Relaxed structures: YSc2N3

Films of YSc2N3 with (100) faces were cut to different thicknesses. Each has the bulk's composition, and bare surfaces. Indices refer to the conventional cell of the ordered crystal (P21/m). On the cubic axes of the simpler crystal in which Sc and Y aren't told apart, (100) is of the type {211}. The in-plane lattice was held at the bulk's, and all atoms relaxed.

YSc2N3 (P21/m), relaxed in HSE06:
{"group": "P2_1/m", "cell": {"a": 5.68, "b": 3.27, "c": 8.008, "beta": 90.0}, "sites": [["N", "2e", 0.094, 0.25, 0.1586], ["N", "2e", 0.2649, 0.75, 0.4962], ["N", "2e", 0.4248, 0.25, 0.8378], ["Sc", "2e", 0.2563, 0.75, 0.0044], ["Sc", "2e", 0.4186, 0.25, 0.3323], ["Y", "2e", 0.0848, 0.25, 0.6719]]}

The (100) surface of YSc2N3 (P21/m), 5.6 Å film, relaxed in HSE06:
12
Lattice="3.2692 0 0 0 8.0061 0 0 0 17.6908" pbc="T T F"
Y 0.817 5.242 6.678
N 0.817 1.088 6.874
N 2.452 4.111 7.44
Sc 2.452 0.161 7.553
Sc 0.817 2.574 8.218
N 0.817 6.547 8.385
N 2.452 1.459 9.305
Sc 2.452 5.432 9.473
Sc 0.817 7.846 10.138
N 0.817 3.895 10.251
N 2.452 6.918 10.817
Y 2.452 2.764 11.013

The (100) surface of YSc2N3 (P21/m), 5.6 Å film, relaxed in PBEsol:
12
Lattice="3.2543 0 0 0 7.967 0 0 0 17.6908" pbc="T T F"
Y 0.814 5.23 6.672
N 0.814 1.091 6.883
N 2.441 4.093 7.455
Sc 2.441 0.144 7.559
Sc 0.814 2.569 8.234
N 0.814 6.52 8.399
N 2.441 1.447 9.292
Sc 2.441 5.398 9.457
Sc 0.814 7.823 10.131
N 0.814 3.874 10.236
N 2.441 6.876 10.807
Y 2.441 2.737 11.019

The (100) surface of YSc2N3 (P21/m), 5.6 Å film, relaxed in r2SCAN:
12
Lattice="3.2776 0 0 0 8.0263 0 0 0 17.6908" pbc="T T F"
Y 0.819 5.261 6.667
N 0.819 1.096 6.866
N 2.458 4.121 7.442
Sc 2.458 0.158 7.549
Sc 0.819 2.583 8.218
N 0.819 6.567 8.393
N 2.458 1.459 9.298
Sc 2.458 5.443 9.473
Sc 0.819 7.868 10.142
N 0.819 3.905 10.249
N 2.458 6.93 10.824
Y 2.458 2.765 11.024

The (100) surface of YSc2N3 (P21/m), 11.3 Å film, relaxed in HSE06:
24
Lattice="3.2692 0 0 0 8.0061 0 0 0 23.3408" pbc="T T F"
Y 0.817 5.228 6.64
N 0.817 1.111 6.847
N 2.452 4.114 7.429
Sc 2.452 0.137 7.516
Sc 0.817 2.534 8.228
N 0.817 6.553 8.358
N 2.452 1.297 9.285
Sc 2.452 5.341 9.343
N 0.817 4.043 10.193
Sc 0.817 7.975 10.255
Y 2.452 2.655 11.135
N 2.452 6.767 11.135
N 0.817 1.24 12.206
Y 0.817 5.351 12.206
Sc 2.452 0.031 13.086
N 2.452 3.963 13.148
Sc 0.817 2.665 13.998
N 0.817 6.709 14.056
N 2.452 1.453 14.983
Sc 2.452 5.472 15.113
Sc 0.817 7.869 15.825
N 0.817 3.892 15.912
N 2.452 6.895 16.493
Y 2.452 2.778 16.701

The (100) surface of YSc2N3 (P21/m), 11.3 Å film, relaxed in PBEsol:
24
Lattice="3.2543 0 0 0 7.967 0 0 0 23.3408" pbc="T T F"
Y 0.814 5.217 6.651
N 0.814 1.12 6.879
Sc 2.441 0.126 7.54
N 2.441 4.098 7.458
Sc 0.814 2.54 8.265
N 0.814 6.534 8.384
N 2.441 1.297 9.29
Sc 2.441 5.326 9.354
N 0.814 4.023 10.199
Sc 0.814 7.94 10.263
Y 2.441 2.643 11.141
N 2.441 6.738 11.137
N 0.814 1.229 12.204
Y 0.814 5.324 12.2
Sc 2.441 0.027 13.078
N 2.441 3.944 13.142
Sc 0.814 2.641 13.987
N 0.814 6.67 14.051
N 2.441 1.433 14.957
Sc 2.441 5.427 15.076
Sc 0.814 7.841 15.801
N 0.814 3.869 15.882
N 2.441 6.847 16.462
Y 2.441 2.75 16.69

The (100) surface of YSc2N3 (P21/m), 11.3 Å film, relaxed in r2SCAN:
24
Lattice="3.2776 0 0 0 8.0263 0 0 0 23.3408" pbc="T T F"
Y 0.819 5.247 6.622
N 0.819 1.121 6.837
N 2.458 4.125 7.425
Sc 2.458 0.136 7.507
Sc 0.819 2.548 8.223
N 0.819 6.576 8.356
N 2.458 1.303 9.273
Sc 2.458 5.359 9.338
N 0.819 4.055 10.191
Sc 0.819 7.993 10.252
Y 2.458 2.662 11.133
N 2.458 6.786 11.134
N 0.819 1.24 12.207
Y 0.819 5.364 12.208
Sc 2.458 0.033 13.089
N 2.458 3.972 13.15
Sc 0.819 2.667 14.003
N 0.819 6.723 14.067
N 2.458 1.45 14.984
Sc 2.458 5.479 15.118
Sc 0.819 7.891 15.834
N 0.819 3.901 15.915
N 2.458 6.905 16.504
Y 2.458 2.78 16.718

The (100) surface of YSc2N3 (P21/m), 16.9 Å film, relaxed in HSE06:
36
Lattice="3.2692 0 0 0 8.0061 0 0 0 28.9907" pbc="T T F"
Y 0.817 5.216 6.617
N 0.817 1.111 6.836
N 2.452 4.106 7.414
Sc 2.452 0.134 7.502
Sc 0.817 2.53 8.218
N 0.817 6.546 8.328
N 2.452 1.294 9.276
Sc 2.452 5.338 9.316
N 0.817 4.044 10.185
Sc 0.817 7.985 10.248
Y 2.452 2.648 11.134
N 2.452 6.748 11.108
N 0.817 1.247 12.176
Y 0.817 5.37 12.153
Sc 2.452 0.044 13.113
N 2.452 3.977 13.163
Sc 0.817 2.66 14.022
N 0.817 6.704 14.079
N 2.452 1.302 14.912
Sc 2.452 5.346 14.969
N 0.817 4.029 15.827
Sc 0.817 7.962 15.878
Y 2.452 2.636 16.837
N 2.452 6.759 16.815
N 0.817 1.259 17.882
Y 0.817 5.358 17.857
Sc 2.452 0.021 18.743
N 2.452 3.962 18.806
Sc 0.817 2.668 19.675
N 0.817 6.713 19.715
N 2.452 1.46 20.662
Sc 2.452 5.476 20.773
Sc 0.817 7.872 21.489
N 0.817 3.9 21.577
N 2.452 6.895 22.155
Y 2.452 2.79 22.374

The (100) surface of YSc2N3 (P21/m), 16.9 Å film, relaxed in PBEsol:
36
Lattice="3.2543 0 0 0 7.967 0 0 0 28.9907" pbc="T T F"
Y 0.814 5.207 6.643
N 0.814 1.122 6.882
Sc 2.441 0.124 7.541
N 2.441 4.093 7.458
Sc 0.814 2.538 8.271
N 0.814 6.53 8.371
N 2.441 1.295 9.295
Sc 2.441 5.324 9.343
N 0.814 4.024 10.205
Sc 0.814 7.949 10.27
N 2.441 6.722 11.127
Y 2.441 2.637 11.155
N 0.814 1.238 12.191
Y 0.814 5.341 12.167
Sc 2.441 0.037 13.116
N 2.441 3.958 13.169
Sc 0.814 2.64 14.024
N 0.814 6.67 14.082
N 2.441 1.297 14.908
Sc 2.441 5.327 14.966
N 0.814 4.009 15.822
Sc 0.814 7.93 15.875
Y 2.441 2.626 16.823
N 2.441 6.729 16.8
Y 0.814 5.33 17.835
N 0.814 1.245 17.864
Sc 2.441 0.018 18.721
N 2.441 3.943 18.786
Sc 0.814 2.643 19.648
N 0.814 6.672 19.696
N 2.441 1.437 20.62
Sc 2.441 5.429 20.719
Sc 0.814 7.843 21.45
N 0.814 3.874 21.532
N 2.441 6.845 22.108
Y 2.441 2.76 22.348

The (100) surface of YSc2N3 (P21/m), 16.9 Å film, relaxed in r2SCAN:
36
Lattice="3.2776 0 0 0 8.0263 0 0 0 28.9907" pbc="T T F"
Y 0.819 5.235 6.593
N 0.819 1.122 6.819
N 2.458 4.118 7.404
Sc 2.458 0.133 7.485
Sc 0.819 2.544 8.206
N 0.819 6.57 8.32
N 2.458 1.3 9.258
Sc 2.458 5.357 9.304
N 0.819 4.056 10.176
Sc 0.819 8.003 10.237
Y 2.458 2.655 11.125
N 2.458 6.768 11.1
Y 0.819 5.384 12.149
N 0.819 1.249 12.171
Sc 2.458 0.045 13.109
N 2.458 3.987 13.16
Sc 0.819 2.665 14.021
N 0.819 6.72 14.079
N 2.458 1.306 14.911
Sc 2.458 5.361 14.97
N 0.819 4.039 15.831
Sc 0.819 7.982 15.882
Y 2.458 2.643 16.842
N 2.458 6.777 16.819
N 0.819 1.258 17.891
Y 0.819 5.371 17.866
Sc 2.458 0.023 18.754
N 2.458 3.971 18.815
Sc 0.819 2.67 19.687
N 0.819 6.726 19.733
N 2.458 1.456 20.671
Sc 2.458 5.482 20.784
Sc 0.819 7.894 21.505
N 0.819 3.909 21.587
N 2.458 6.904 22.172
Y 2.458 2.792 22.398
